Relaxed structures: Pb2O3

In Pb2O3, a fraction x of the Pb atoms was replaced by Sn. Every composition used one cell of 10 atoms with 4 of these sites, and the atoms and the lattice relaxed.

Pb2O3 (R-3), relaxed in LDA (SIESTA) (doubtful: it relaxed to a cell whose proportions differ from the given one's by over 8%):
{"group": "R-3", "cell": {"a": 5.865, "c": 16.164}, "sites": [["O", "18f", 0.0259, 0.3995, 0.9231], ["Pb", "6c", 0, 0, 0.1337], ["Pb", "6c", 0, 0, 0.3483]]}

SnPb3O6 (R3), relaxed in PBEsol (our DFT code) (doubtful):
{"group": "R3", "cell": {"a": 5.644, "c": 19.535}, "sites": [["O", "9b", 0.0018, 0.355, 0.9404], ["O", "9b", 0.0074, 0.6718, 0.395], ["Pb", "3a", 0, 0, 0.3346], ["Pb", "3a", 0, 0, 0.6658], ["Pb", "3a", 0, 0, 0.8838], ["Sn", "3a", 0, 0, 0.1095]]}

SnPb3O6 (R3), relaxed in r2SCAN (our DFT code):
{"group": "R3", "cell": {"a": 5.609, "c": 20.673}, "sites": [["O", "9b", 0.0002, 0.3517, 0.9441], ["O", "9b", 0.0031, 0.6691, 0.3911], ["Pb", "3a", 0, 0, 0.334], ["Pb", "3a", 0, 0, 0.6668], ["Pb", "3a", 0, 0, 0.8891], ["Sn", "3a", 0, 0, 0.1048]]}

SnPbO3 (R3), relaxed in PBEsol (our DFT code) (doubtful):
{"group": "R3", "cell": {"a": 5.522, "c": 19.949}, "sites": [["O", "9b", 0.0036, 0.3182, 0.2746], ["O", "9b", 0.0131, 0.6483, 0.0569], ["Pb", "3a", 0, 0, 0.1138], ["Pb", "3a", 0, 0, 0.6662], ["Sn", "3a", 0, 0, 0.3332], ["Sn", "3a", 0, 0, 0.8925]]}

SnPbO3 (R3), relaxed in r2SCAN (our DFT code):
{"group": "R3", "cell": {"a": 5.493, "c": 20.899}, "sites": [["O", "9b", 0.0004, 0.3184, 0.2777], ["O", "9b", 0.0138, 0.6504, 0.0539], ["Pb", "3a", 0, 0, 0.1094], ["Pb", "3a", 0, 0, 0.6664], ["Sn", "3a", 0, 0, 0.3329], ["Sn", "3a", 0, 0, 0.8963]]}

Sn3PbO6 (R3), relaxed in r2SCAN (our DFT code):
{"group": "R3", "cell": {"a": 5.442, "c": 21.503}, "sites": [["O", "9b", 0.0004, 0.6823, 0.3864], ["O", "9b", 0.0013, 0.3196, 0.2803], ["Pb", "3a", 0, 0, 0.667], ["Sn", "3a", 0, 0, 0.1026], ["Sn", "3a", 0, 0, 0.3331], ["Sn", "3a", 0, 0, 0.8975]]}

Sn2O3 (R-3), relaxed in PBEsol (our DFT code):
{"group": "R-3", "cell": {"a": 5.354, "c": 20.707}, "sites": [["O", "18f", 0.0006, 0.6512, 0.0543], ["Sn", "6c", 0, 0, 0.106], ["Sn", "6c", 0, 0, 0.3332]]}

Sn2O3 (R-3), relaxed in r2SCAN (our DFT code):
{"group": "R-3", "cell": {"a": 5.329, "c": 21.646}, "sites": [["O", "18f", 0.0005, 0.3472, 0.0515], ["Sn", "6c", 0, 0, 0.1019], ["Sn", "6c", 0, 0, 0.3332]]}

Sn2O3 (R-3), relaxed in LDA (SIESTA) (doubtful: it relaxed to a cell whose proportions differ from the given one's by over 8%):
{"group": "R-3", "cell": {"a": 5.393, "c": 19.171}, "sites": [["O", "18f", 0.0004, 0.6461, 0.9409], ["Sn", "6c", 0, 0, 0.1142], ["Sn", "6c", 0, 0, 0.3337]]}
